Hexagonal K4Na2PSb from first principles

The starting structure is a calculated one from the Open Quantum Materials Database.

Method
Our DFT code relaxed the cell in HSE06, with our DFT code's soft PAW datasets, plane waves to 420 eV, Gaussian smearing of 0.02 eV. That geometry also served for RPA@r2SCAN (VASP). A copy was also relaxed with r2SCAN (our DFT code).

Computing times, on virtual CPUs of a shared Intel Xeon server
Method | k-points | One run
HSE06 (our DFT code) | 6×6×3 | 2.4 min on 4 CPUs
r2SCAN (our DFT code) | 6×6×3 | 3.4 min on 2 CPUs
r2SCAN+D3(BJ) (GPAW) | 6×6×3 | not given
HISS (our DFT code) | 3×3×2 | 3.4 min on 1 CPU
RPA@r2SCAN (VASP) | n/a | not given
One run is the wall time to compute the 8-atom cell from scratch, at fixed geometry with those k-points, plus any analysis of its bands, orbitals and charges, which differs between methods. Semilocal runs correct the energies, forces and stresses of HISS (our DFT code) for a coarse k-mesh, and a single run's time leaves them out. The RPA's time for a cell covers about twenty starts of its program, on the primitive cell and several k-meshes, which count as one run.

Spin-orbit coupling is left out of the properties listed below, though the crystal holds Sb. The formation energy's elemental references include orthorhombic P. The RPA's numerical error is about 5 meV per atom in a crystal with a clear gap and 15 in one without, or at times three times that, so it doesn't resolve smaller differences.

Structure
data_K4Na2PSb
_symmetry_space_group_name_H-M 'P-6m2'
_symmetry_Int_Tables_number 187
_cell_length_a 5.435
_cell_length_b 5.435
_cell_length_c 10.684
_cell_angle_alpha 90
_cell_angle_beta 90
_cell_angle_gamma 120
loop_
_atom_site_label
_atom_site_fract_x
_atom_site_fract_y
_atom_site_fract_z
Na1 0.3333 0.6667 0
Na2 0.3333 0.6667 0.5
P1 0 0 0.5
K1 0.6667 0.3333 0.3439
K2 0 0 0.1739
Sb1 0.6667 0.3333 0

Properties
Property | HSE06 | r2SCAN | RPA@r2SCAN
Band gap (eV) | 0.81 | 0.71 | n/a
Formation energy (eV/atom) | −0.396 | −0.483 | −0.467
Volume per atom (Å³) | 34.16 | 33.95 | n/a
Harmonic-mean electron mass (m_e) | n/a | 0.167 | n/a
Harmonic-mean hole mass (m_e) | n/a | 0.68 | n/a

In HSE06 the gap is direct. Local-orbital PBEsol in the program GPAW disagrees on the band gap, giving 0.10 eV. PBEsol in our DFT code disagrees on the band gap, giving 0.32 eV.

Stability
At 0 K, HSE06 finds no imaginary vibration at the zone centre.